Computed properties of Al4GaNPAs3 (Cm)

Al4GaNPAs3 was built from Ga5NPAs3 (Cm; itself made from GaAs by substitution) by replacing 80% of the Ga by Al in an ordered pattern.

Method
Our DFT code relaxed the cell in r2SCAN, with our DFT code's soft PAW datasets, plane waves to 500 eV, Gaussian smearing of 0.02 eV. That geometry also served for G0W0@HSE06 (VASP).

Computing times, on virtual CPUs of a shared AMD EPYC server
Method | k-points | One run
r2SCAN (our DFT code) | 7×7×7 | 2.9 min on 1 CPU
HSE06 (our DFT code) | 4×4×4 | 95 s on 2 CPUs
G0W0@HSE06 (VASP) | 3×3×3 | not given
evGW0@r2SCAN (VASP) | 3×3×3 | not given
One run is the wall time to compute the 10-atom cell from scratch, at fixed geometry with those k-points, plus any analysis of its bands, orbitals and charges, which differs between methods. Semilocal runs correct the energies, forces and stresses of HSE06 (our DFT code) for a coarse k-mesh, and a single run's time leaves them out.

The G0W0@HSE06 gap is rough, as its basis and k-mesh aren't fully converged. The formation energy's elemental references include orthorhombic P.

Structure
The crystal is monoclinic (Cm). Its primitive cell in JSON:
{"lattice_angstrom": [[0.0, -3.8433, 0.0], [-6.3066, 1.9217, 0.0495], [-1.6563, 1.9217, -8.0297]], "species": ["N", "P", "Al", "Al", "Al", "Al", "Ga", "As", "As", "As"], "fractional": [[0.7951, 0.1522, 0.4379], [0.2089, 0.3418, 0.0759], [0.9999, 0.0052, 0.9946], [0.6344, 0.8629, 0.4059], [0.1926, 0.5725, 0.8127], [0.8038, 0.3664, 0.2411], [0.3753, 0.1948, 0.5558], [0.3899, 0.9528, 0.827], [0.0077, 0.7557, 0.2597], [0.5925, 0.5456, 0.6393]]}

Properties
Band gap (eV): r2SCAN gives 0.84, G0W0@HSE06 gives 1.68
Formation energy (eV/atom): r2SCAN gives −0.601
Volume per atom (Å³): r2SCAN gives 19.49
Harmonic-mean electron mass (m_e): r2SCAN gives 0.175

In r2SCAN the gap is indirect; the valence edge is mainly As p. The self-consistent evGW0@r2SCAN in the program VASP gives a band gap of 1.55 eV. PBEsol in our DFT code disagrees on the band gap, giving 0.39 eV.

Stability
At 0 K, r2SCAN finds no imaginary vibration at the zone centre. Its r2SCAN energy of mixing from Ga5NPAs3 and Al5NPAs3 in the Cm structure is +24 meV/atom.